Relaxed structures: W2ReS3Se3

Sheets with different numbers of layers were taken from layered W2ReS3Se3, stacked as in the bulk. Each sheet stands free in vacuum, and its atoms and in-plane lattice relaxed.

W2ReS3Se3 (Cm), relaxed in r2SCAN+D3(BJ):
{"group": "Cm", "cell": {"a": 12.784, "b": 3.265, "c": 9.874, "beta": 123.12}, "sites": [["Re", "2a", 0.0005, 0, 0.9989], ["S", "2a", 0.0544, 0.5, 0.8729], ["S", "2a", 0.1736, 0.5, 0.5771], ["S", "2a", 0.2187, 0, 0.1956], ["Se", "2a", 0.3231, 0, 0.9109], ["Se", "2a", 0.4051, 0.5, 0.5312], ["Se", "2a", 0.493, 0.5, 0.2477], ["W", "2a", 0.1702, 0.5, 0.3327], ["W", "2a", 0.3361, 0, 0.6644]]}

W2ReS3Se3 (Cm), relaxed in rVV10:
{"group": "Cm", "cell": {"a": 12.947, "b": 3.284, "c": 10.018, "beta": 123.11}, "sites": [["Re", "2a", 0.001, 0, 0.9997], ["S", "2a", 0.0557, 0.5, 0.8719], ["S", "2a", 0.1725, 0.5, 0.5771], ["S", "2a", 0.22, 0, 0.1958], ["Se", "2a", 0.3199, 0, 0.91], ["Se", "2a", 0.4075, 0.5, 0.531], ["Se", "2a", 0.4912, 0.5, 0.2481], ["W", "2a", 0.1709, 0.5, 0.3338], ["W", "2a", 0.3361, 0, 0.6639]]}

A sheet of W2ReS3Se3 (Cm), 1 layer, relaxed in r2SCAN+D3(BJ):
9
Lattice="8.5379 -0.0244 0 -0.6307 3.2451 0 0 0 16.5623" pbc="T T F"
Se 3.824 0.743 6.563
S 0.728 1.825 6.802
S 6.302 2.909 6.87
W 1.989 0.387 8.273
Re 7.48 1.454 8.324
W 4.394 2.538 8.27
S 3.818 0.742 9.762
Se 0.789 1.837 9.976
Se 6.23 2.895 9.966

A sheet of W2ReS3Se3 (Cm), 1 layer, relaxed in rVV10:
9
Lattice="8.5889 -0.0062 0 -0.6276 3.2291 0 0 0 16.5623" pbc="T T F"
Se 3.859 0.75 6.513
S 0.734 1.818 6.754
S 6.343 2.908 6.78
W 2.001 0.389 8.264
Re 7.511 1.46 8.308
W 4.459 2.542 8.275
S 3.845 0.747 9.801
Se 0.792 1.829 10.026
Se 6.255 2.891 10.086

A sheet of W2ReS3Se3 (Cm), 2 layers, relaxed in r2SCAN+D3(BJ):
18
Lattice="8.4981 -0.0233 0 -0.6274 3.228 0 0 0 22.9881" pbc="T T F"
Se 3.804 0.739 6.603
S 0.714 1.814 6.838
S 6.27 2.894 6.888
W 1.968 0.383 8.316
W 4.387 2.528 8.314
Re 7.424 1.443 8.36
S 3.8 0.739 9.808
Se 0.77 1.825 10.024
Se 6.194 2.879 10.039
Se 2.762 2.212 12.946
S 0.302 0.059 13.175
S 5.847 1.136 13.224
W 3.962 0.77 14.659
W 0.925 1.855 14.657
Re 6.388 2.917 14.699
S 2.75 2.209 16.156
Se 0.357 0.069 16.366
Se 5.78 1.123 16.372

A sheet of W2ReS3Se3 (Cm), 2 layers, relaxed in rVV10:
18
Lattice="8.6005 -0.0036 0 -0.6275 3.2284 0 0 0 22.9881" pbc="T T F"
Se 3.863 0.751 6.507
S 0.743 1.82 6.752
S 6.352 2.91 6.795
W 2.011 0.391 8.267
Re 7.541 1.466 8.308
W 4.453 2.541 8.269
S 3.857 0.75 9.806
Se 0.796 1.83 10.034
Se 6.275 2.895 10.067
Se 2.795 2.218 12.93
S 0.297 0.058 13.181
S 5.898 1.146 13.204
W 4.004 0.778 14.703
W 0.946 1.859 14.698
Re 6.456 2.93 14.736
S 2.782 2.216 16.244
Se 0.349 0.068 16.454
Se 5.829 1.133 16.489
